Crystal record: TiAs2O6Cl2 (P-3)

This crystal was modelled from TiP2O6F2 (P-3) by replacing P by As, then replacing F by Cl.

How was it computed?
Our DFT code relaxed the cell in rVV10, with our DFT code's soft PAW datasets, plane waves to 420 eV, Gaussian smearing of 0.02 eV. That geometry also served for G0W0@PBEsol (VASP). A copy was also relaxed with the machine-learned potential SevenNet-0+D3(BJ).

Computing times, on virtual CPUs of a shared AMD EPYC server
Method | k-points | One run
rVV10 (our DFT code) | 6×6×4 | 34 s on 1 CPU
r2SCAN+D3(BJ) (our DFT code) | 6×6×4 | 27 s on 1 CPU
SCAN+rVV10 (VASP) | 6×6×4 | not given
SCAN0 (VASP) | 3×3×2 | not given
HSE06+D3(BJ) (our DFT code) | 4×4×3 | 28 s on 2 CPUs
G0W0@PBEsol (VASP) | 4×4×3 | not given
evGW0@r2SCAN (VASP) | 3×3×2 | not given
G0W0+BSE (VASP) | 5×5×3 | not given
SevenNet-0+D3(BJ) | n/a | under 1 s on 1 CPU
PBEsol+DMFT (w2dynamics) | 8×8×4 | not given
One run is the wall time to compute the 11-atom cell from scratch, at fixed geometry with those k-points, plus any analysis of its bands, orbitals and charges, which differs between methods. Semilocal runs correct the energies, forces and stresses of HSE06+D3(BJ) (our DFT code) for a coarse k-mesh, and a single run's time leaves them out. The time of a method with +BSE in its name includes its semilocal bands and screening, but not the run whose gap it borrows. DMFT's k-points and times are for primitive cells, which can have fewer atoms, and one run covers its bands and all the iterations of its loop.

An atom moved by 0.9 Å as the cell relaxed, so its bonds may not be those that it was built with. The cell's proportions changed by 45% as it relaxed. The G0W0@PBEsol gap is rough, as its basis and k-mesh aren't fully converged. The geometry comes from the rVV10 functional, which tends to make lattice constants too large, by up to about 3%.

Where are the atoms?
data_TiAs2O6Cl2
_symmetry_space_group_name_H-M 'P-3'
_symmetry_Int_Tables_number 147
_cell_length_a 5.151
_cell_length_b 5.151
_cell_length_c 9.504
_cell_angle_alpha 90
_cell_angle_beta 90
_cell_angle_gamma 120
loop_
_atom_site_label
_atom_site_fract_x
_atom_site_fract_y
_atom_site_fract_z
O1 0.0394 0.3286 0.1205
Cl1 0.3333 0.6667 0.3964
As1 0.3333 0.6667 0.1697
Ti1 0 0 0

What does the calculation predict?
Property | rVV10 | G0W0@PBEsol | SevenNet-0+D3(BJ)
Band gap (eV) | 2.86 | 5.31 | n/a
Formation energy (eV/atom) | −1.637 | n/a | −1.589
Volume per atom (Å³) | 19.85 | n/a | 20.11
Bulk modulus (GPa) | 15 | n/a | 13

In rVV10 the gap is nearly direct; the valence edge is mainly O p and Cl p. The self-consistent evGW0@r2SCAN in the program VASP gives a band gap of 6.01 eV. Dynamical mean-field theory (PBEsol+DMFT in w2dynamics; U = 4.6 eV and J = 0.57 eV on Ti d; a static U of 2 eV on As p and 4 eV on Cl p and 8 eV on O p) describes the paramagnet at 600 K. Such results depend on U and J, and a gap is typically 0.6 eV off. The paramagnet is an insulator, whose states are 0% Ti d just below the gap and 82% just above. It has a gap of about 4.2 eV and no large unscreened d moment. Excitons were added by the Bethe-Salpeter equation (G0W0+BSE, in VASP), on r2SCAN bands moved rigidly to the gap of G0W0@PBEsol. In tests, such excitons' binding energies lay 10 to 90% above those of published calculations. The ions are held still. In a polar crystal their screening weakens the real binding, at times severalfold if it is well under 1 eV. The equation's k-mesh and limited bands can put its refractive index 5% off, or 10% near the absorption edge. Too narrow a borrowed gap puts the excitons too low by as much, and an index too high. In G0W0+BSE, the lowest direct exciton's binding energy is 1.46 eV, the lowest bright exciton's energy is 4.22 eV and the mean refractive index at 589 nm is 1.87. The binding energy counts from the smallest direct gap, and that exciton is dark or weak.

What is known of its stability?
At 0 K, rVV10 finds no imaginary vibration at the zone centre.